Relaxed structures: MgF2

Biaxial strain was applied to MgF2 in the (001) plane. Positive strain is tensile. The atoms and the rest of the lattice relaxed, so that the only stress is the imposed one.

MgF2 (P42/mnm), -1.2% biaxial strain in the (001) plane, relaxed in PBEsol:
{"group": "P4_2/mnm", "cell": {"a": 4.583, "c": 3.087}, "sites": [["F", "4f", 0.1964, 0.8036, 0.5], ["Mg", "2a", 0, 0, 0]]}

MgF2 (P42/mnm), -2.4% biaxial strain in the (001) plane, relaxed in PBEsol:
{"group": "P4_2/mnm", "cell": {"a": 4.528, "c": 3.114}, "sites": [["F", "4f", 0.196, 0.804, 0.5], ["Mg", "2a", 0, 0, 0]]}

MgF2 (P42/mnm), -3.6% biaxial strain in the (001) plane, relaxed in PBEsol:
{"group": "P4_2/mnm", "cell": {"a": 4.472, "c": 3.142}, "sites": [["F", "4f", 0.1954, 0.8046, 0.5], ["Mg", "2a", 0, 0, 0]]}

MgF2 (P42/mnm), -3.6% biaxial strain in the (001) plane, other dimensions held, relaxed in PBEsol:
{"group": "P4_2/mnm", "cell": {"a": 4.472, "c": 3.062}, "sites": [["F", "4f", 0.1965, 0.8035, 0.5], ["Mg", "2a", 0, 0, 0]]}
